Relaxed structures: Au3Ge2

Films of Au3Ge2 with (010) faces were cut to different thicknesses. Each has the bulk's composition, and bare surfaces. The in-plane lattice was held at the bulk's, and all atoms relaxed.

Au3Ge2 (P-1), relaxed in r2SCAN:
{"group": "P-1", "cell": {"a": 5.311, "b": 5.79, "c": 6.746, "alpha": 83.35, "beta": 78.35, "gamma": 68.95}, "sites": [["Au", "2i", 0.0318, 0.3794, 0.3134], ["Au", "2i", 0.3998, 0.9852, 0.8251], ["Au", "2i", 0.4742, 0.5562, 0.2534], ["Ge", "2i", 0.0899, 0.7249, 0.0243], ["Ge", "2i", 0.2603, 0.9068, 0.4984]]}

The (010) surface of Au3Ge2 (P-1), 5.3 Å film, relaxed in PBEsol:
10
Lattice="5.2971 0.0003 0 -1.2009 6.6264 0 0 0 17.9701" pbc="T T F"
Ge 0.04 0.235 7.476
Ge 1.661 2.655 7.518
Au 2.8 0.353 7.703
Au 0.107 4.694 7.785
Au 4.532 2.315 8.951
Au 2.819 4.654 9.019
Au 1.947 2.276 10.185
Au -0.746 6.616 10.267
Ge 3.216 0.108 10.494
Ge 0.394 4.314 10.452

The (010) surface of Au3Ge2 (P-1), 5.3 Å film, relaxed in r2SCAN:
10
Lattice="5.3087 -0.0633 0 -1.2832 6.6198 0 0 0 17.9701" pbc="T T F"
Ge -0.031 0.358 7.231
Ge 1.47 2.715 7.396
Au 2.77 0.451 7.678
Au -0.158 4.792 7.883
Au 2.582 4.666 8.919
Au 4.701 2.193 9.051
Au 2.133 2.13 10.087
Au -0.795 6.471 10.292
Ge 0.505 4.208 10.574
Ge 2.006 6.565 10.739

The (010) surface of Au3Ge2 (P-1), 10.5 Å film, relaxed in r2SCAN:
20
Lattice="5.3087 -0.0633 0 -1.2832 6.6198 0 0 0 23.2201" pbc="T T F"
Ge 2.091 2.483 7.093
Ge 2.511 6.472 7.245
Au 1.134 0.116 7.253
Au 4.336 2.339 8.218
Au 1 4.366 8.401
Au 3.655 5.005 9.206
Au 1.345 1.672 9.687
Ge 3.636 0.506 10.061
Au 0.383 5.742 11.122
Ge 3.853 3.87 11.567
Ge 1.381 3.355 11.653
Au 4.85 1.484 12.098
Ge 2.881 0.099 13.159
Au 3.888 5.553 13.533
Au 1.578 2.22 14.014
Au 4.234 2.859 14.819
Au 0.897 4.886 15.002
Au 0.074 0.553 15.967
Ge 2.723 0.753 15.975
Ge 3.142 4.742 16.128

The (010) surface of Au3Ge2 (P-1), 15.8 Å film, relaxed in PBEsol:
30
Lattice="5.2971 0.0003 0 -1.2009 6.6264 0 0 0 28.4701" pbc="T T F"
Ge 1.967 2.038 7.085
Ge 2.197 6.065 7.414
Au -0.477 6.41 7.616
Au 0.765 4.007 8.205
Au 4.212 1.95 8.356
Au 3.49 4.52 9.367
Au 1.53 1.499 9.642
Ge 3.667 0.102 10.284
Ge 1.532 3.591 11.047
Au 0.227 5.734 11.465
Au -0.07 1.394 11.937
Ge 3.978 3.636 11.941
Ge 3.146 0.227 13.136
Au 2.001 2.627 13.559
Au 3.928 5.297 13.893
Au 4.638 2.358 14.577
Au 1.267 5.028 14.911
Ge 1.323 0.802 15.334
Ge -0.71 4.019 16.529
Au 3.338 6.26 16.533
Au 3.041 1.921 17.005
Ge 1.736 4.064 17.423
Ge 0.802 0.926 18.186
Au 1.738 6.156 18.828
Au -0.222 3.134 19.103
Au -0.944 5.704 20.114
Au 2.503 3.648 20.265
Au 3.745 1.245 20.854
Ge 1.071 1.59 21.056
Ge 1.301 5.616 21.385

The (010) surface of Au3Ge2 (P-1), 21.0 Å film, relaxed in PBEsol:
40
Lattice="5.2971 0.0003 0 -1.2009 6.6264 0 0 0 33.7201" pbc="T T F"
Ge 2.019 2.19 7.082
Ge 2.275 6.141 7.452
Au -0.406 6.528 7.577
Au 0.798 4.124 8.245
Au 4.251 2.053 8.339
Au 3.529 4.591 9.42
Au 1.53 1.616 9.621
Ge 3.647 0.179 10.221
Ge 1.565 3.619 11.134
Au 0.205 5.756 11.328
Au -0.097 1.43 11.885
Ge 3.976 3.691 12.103
Ge 3.065 0.213 13.057
Au 1.984 2.574 13.62
Au 3.989 5.519 13.888
Au 4.627 2.079 14.596
Au 1.352 5.014 14.86
Ge 1.398 0.719 15.452
Ge -0.592 3.954 16.316
Au 3.382 6.132 16.695
Au 3.142 1.866 17.026
Ge 1.818 4.043 17.405
Ge 1.029 0.651 18.268
Au -0.126 2.983 18.86
Au 1.897 5.919 19.124
Au 2.534 2.479 19.832
Au -0.758 5.424 20.1
Ge 4.659 1.158 20.663
Ge 2.547 4.306 21.617
Au 1.323 6.568 21.835
Au 1.021 2.242 22.392
Ge -0.339 4.379 22.586
Ge 4.077 1.192 23.499
Au -0.303 6.382 24.099
Au 2.994 3.406 24.3
Au 2.273 5.945 25.381
Au 0.428 3.873 25.475
Au 1.633 1.47 26.143
Ge 4.249 1.856 26.268
Ge -0.793 5.807 26.638
